Relaxed structures: Co2NiAl3

In Co2NiAl3, every Al atom was replaced by Si, In or Pt. Each began in the structure of Co2NiAl3, and the atoms and the lattice relaxed within its symmetry.

Co2NiSi3 (P-3m1), relaxed in PBE (VASP):
{"group": "P-3m1", "cell": {"a": 3.94, "c": 4.864}, "sites": [["Co", "2d", "1/3", "2/3", 0.158], ["Ni", "1b", 0, 0, 0.5], ["Si", "1a", 0, 0, 0], ["Si", "2d", "1/3", "2/3", 0.6655]]}

Co2NiSi3 (P-3m1), held on the lattice of Co2NiAl3, relaxed in PBE (VASP):
{"group": "P-3m1", "cell": {"a": 4.06, "c": 4.972}, "sites": [["Co", "2d", "1/3", "2/3", 0.1557], ["Ni", "1b", 0, 0, 0.5], ["Si", "1a", 0, 0, 0], ["Si", "2d", "1/3", "2/3", 0.6658]]}
